BaSrAuAg (F-43m)

BaSrAuAg was modelled from BaSrPdAg (F-43m) by replacing Pd by Au.

Method
r2SCAN: meta-GGA DFT (our DFT code), gave the structure
HSE06: hybrid DFT (our DFT code), relaxed for itself

Computing times, on virtual CPUs of a shared AMD EPYC server
Method | k-points | One run
r2SCAN (our DFT code) | 9×9×9 | 43 s on 1 CPU
MS2 (VASP) | 9×9×9 | not given
MS-PBEl (VASP) | 9×9×9 | not given
HSE06 (our DFT code) | 7×7×7 | 38 s on 4 CPUs
HISS (our DFT code) | 7×7×7 | 36 s on 4 CPUs
One run is the wall time to compute the 4-atom cell from scratch, at fixed geometry with those k-points, plus any analysis of its bands, orbitals and charges, which differs between methods.

The plasma energy is the unscreened one, from the bands' slopes on the Fermi surface, which was sampled on a fine grid of its own, and not on the k-mesh. It is not the plasmon's energy, which is shifted by transitions between bands. Among metals that have been measured, Drude fits to optical data mostly come within 10% of such values for simple and noble metals. They are up to about 40% lower for transition metals and their compounds, and lower still for strongly correlated ones. Spin-orbit coupling can matter with Au: in tests on metals with 5d elements, it lowered the plasma energy by 5% typically and 17% at most. The resistivity is only the part that phonons cause in a perfect, ordered crystal, by the Boltzmann equation with harmonic phonons and no thermal expansion. In tests, half of 74 compounds measured 1.1 to 2 times r2SCAN's value, or 1.2 to 2.1 times PBEsol's, in part from their defects. A quarter measured more, carbides often several times as much, and a few about a third less than was computed. Spin-orbit coupling is left out, and can matter with Au: in tests with Ta, W, Re, Ir and Pt, leaving it out put the resistivity 4 to 36% low. HSE06 tends to make a metal's bands too wide and its moments too large, so a GGA is often nearer to measurement.

Structure
The crystal is cubic (F-43m). Its primitive cell in POSCAR format:
BaSrAuAg
1.0
0 3.9455 3.9455
3.9455 0 3.9455
3.9455 3.9455 0
Sr Au Ag Ba
1 1 1 1
Direct
0.5 0.5 0.5
0.75 0.75 0.75
0.25 0.25 0.25
0 0 0

Properties
Property | r2SCAN | HSE06
Formation energy (eV/atom) | −0.484 | −0.426
Volume per atom (Å³) | 30.71 | 31.58
Resistivity from phonons at 300 K (mean over directions), in μΩ cm | 26.3 | n/a
Drude plasma energy (mean over directions), in eV | 4.49 | n/a

It has no band gap in r2SCAN. It has none in HSE06 or HISS either. LDA in the program Quantum ESPRESSO disagrees on the volume per atom, giving 27.78 Å³. Local-orbital WC in the program SIESTA disagrees on the volume per atom, giving 28.06 Å³.

Stability
At 0 K, r2SCAN finds no imaginary vibration in a supercell of 32 atoms.